Crystal record: VMo2NbS8 (P2/m)

This crystal was derived from VMo2NbO8 (P2/m; itself made from VO2 by substitution) by replacing O by S.

r2SCAN: meta-GGA DFT (VASP), gave the structure
PBEsol: plane-wave DFT (Quantum ESPRESSO), relaxed for itself
PET-OMAD-S: machine-learned potential, relaxed for itself

Computing times, on virtual CPUs of a shared Intel Xeon server
Method | k-points | One run
r2SCAN (VASP) | 6×10×3 | not given
PBEsol (Quantum ESPRESSO) | 6×10×3 | 4.1 min on 8 CPUs
r2SCAN+rVV10 (VASP) | 6×10×3 | not given
PET-OMAD-S | n/a | under 1 s on 1 CPU
One run is the wall time to compute the 12-atom cell from scratch, at fixed geometry with those k-points, plus any analysis of its bands, orbitals and charges, which differs between methods.

A machine-learned potential finds that this structure, once disturbed, distorts and gains at least 26 meV per atom. The formation energy's elemental references include the S8 molecule. The density of states is a broadened average over interpolated bands, and can be 20% or more from the value at the Fermi level itself.

The crystal is monoclinic, P2/m (No. 10), with a = 6.039 Å, b = 3.245 Å, c = 10.837 Å, β = 90.6°. Its sites are S 2m (0.657, 0, 0.1071), 2m (0.349, 0, 0.3820), 2n (0.156, 1/2, 0.1284), 2n (0.164, 1/2, 0.6396); V 1a (0, 0, 0); Nb 1c (0, 0, 1/2); Mo 2n (0.495, 1/2, 0.2416).

At 0 K, PET-OMAD-S finds it unstable, with imaginary vibration in a supercell of 24 atoms (down to 132i cm⁻¹).

Formation energy (eV/atom): r2SCAN gives −0.793, PBEsol gives −0.783
Volume per atom (Å³): r2SCAN gives 17.69, PBEsol gives 16.56, PET-OMAD-S gives 16.18
Bulk modulus (GPa): PET-OMAD-S gives 92
Density of states within 0.4 eV of E_F (states/eV per atom): r2SCAN gives 0.65, PBEsol gives 0.64

It has no band gap in r2SCAN, and the states at the Fermi level are mainly Mo d and V d.